Orthorhombic AgCuHgGeSe4 from first principles

AgCuHgGeSe4 was built from AgCuHgGeSe4 (I-4) by rearranging the Ge and Hg atoms into a pattern of space group Aem2.

VASP relaxed the cell in r2SCAN, with PBE PAW potentials (Cu, Ge_d, Se, Ag, Hg), a 500 eV cutoff, Gaussian smearing of 0.1 eV. A copy was also relaxed with PBEsol (VASP) and the machine-learned potential PET-OMat-S.

Computing times, on virtual CPUs of a shared Intel Xeon server
Method | k-points | One run
r2SCAN (VASP) | 5×5×4 | not given
r2SCAN (GPAW) | 5×5×4 | 23 min on 8 CPUs
PBEsol (VASP) | 5×5×4 | not given
mBEEF (VASP) | 5×5×4 | not given
HSE06 (VASP) | 3×3×2 | not given
PET-OMat-S | n/a | under 1 s on 1 CPU
One run is the wall time to compute the 16-atom cell from scratch, at fixed geometry with those k-points, plus any analysis of its bands, orbitals and charges, which differs between methods.

The density of states is a broadened average over interpolated bands, and can be 20% or more from the value at the Fermi level itself.

data_AgCuHgGeSe4
_symmetry_space_group_name_H-M 'Aem2'
_symmetry_Int_Tables_number 39
_cell_length_a 8.314
_cell_length_b 8.415
_cell_length_c 11.472
_cell_angle_alpha 90
_cell_angle_beta 90
_cell_angle_gamma 90
loop_
_atom_site_label
_atom_site_fract_x
_atom_site_fract_y
_atom_site_fract_z
Cu1 0.2291 0.25 0.2497
Ge1 0 0 0.4873
Hg1 0.5 0 0.0154
Se1 0.2337 0.0164 0.3685
Se2 0.011 0.25 0.1103
Se3 0.4788 0.25 0.1488
Ag1 0.2423 0.25 0.7515

Property | r2SCAN | PBEsol | PET-OMat-S
Formation energy (eV/atom) | −0.227 | −0.166 | −0.193
Volume per atom (Å³) | 25.08 | 24.46 | 25.93
Bulk modulus (GPa) | n/a | n/a | 49
Density of states within 0.4 eV of E_F (states/eV per atom) | 0.27 | 0.28 | n/a

It has no band gap in r2SCAN, and the states at the Fermi level are mainly Se p and Cu d.

At 0 K, PET-OMat-S finds no imaginary vibration at the zone centre. In r2SCAN another ordering, of space group C2, lies 46 meV/atom lower.